Relaxed structures: LiCN

In LiCN, a fraction x of the Li atoms was replaced by Na. Every composition used one cell of 12 atoms with 4 of these sites, and the atoms and the lattice relaxed.

NaLiC2N2 (Pmc21), unstable to distortion according to a learned potential, relaxed in r2SCAN (VASP):
{"group": "Pmc2_1", "cell": {"a": 3.828, "b": 7.602, "c": 8.79}, "sites": [["C", "2a", 0, 0.0384, 0.3114], ["C", "2b", 0.5, 0.4952, 0.1918], ["Li", "2b", 0.5, 0.3073, 0.3722], ["N", "2a", 0, 0.1698, 0.3816], ["N", "2b", 0.5, 0.4052, 0.59], ["Na", "2a", 0, 0.2271, 0.653]]}

Na3LiC4N4 (Pm), relaxed in r2SCAN (VASP):
{"group": "Pm", "cell": {"a": 7.539, "b": 4.013, "c": 9.47, "beta": 92.08}, "sites": [["C", "1a", 0.7202, 0, 0.3233], ["C", "1a", 0.755, 0, 0.7889], ["C", "1b", 0.219, 0.5, 0.1909], ["C", "1b", 0.2965, 0.5, 0.6939], ["Li", "1a", 0.5504, 0, 0.6283], ["N", "1a", 0.6321, 0, 0.4228], ["N", "1a", 0.8668, 0, 0.8783], ["N", "1b", 0.1053, 0.5, 0.1031], ["N", "1b", 0.4184, 0.5, 0.6203], ["Na", "1a", 0.9322, 0, 0.1292], ["Na", "1b", 0.0415, 0.5, 0.8502], ["Na", "1b", 0.4627, 0.5, 0.3708]]}

NaCN (Pnma), relaxed in PBEsol (VASP):
{"group": "Pnma", "cell": {"a": 9.857, "b": 4.297, "c": 7.441}, "sites": [["C", "4c", 0.1873, 0.75, 0.7723], ["N", "4c", 0.1003, 0.75, 0.8811], ["Na", "4c", 0.1372, 0.25, 0.0367]]}

NaCN (Pnma), relaxed in r2SCAN (VASP):
{"group": "Pnma", "cell": {"a": 10.018, "b": 4.336, "c": 7.165}, "sites": [["C", "4c", 0.1879, 0.75, 0.774], ["N", "4c", 0.0996, 0.75, 0.8816], ["Na", "4c", 0.1336, 0.25, 0.0342]]}
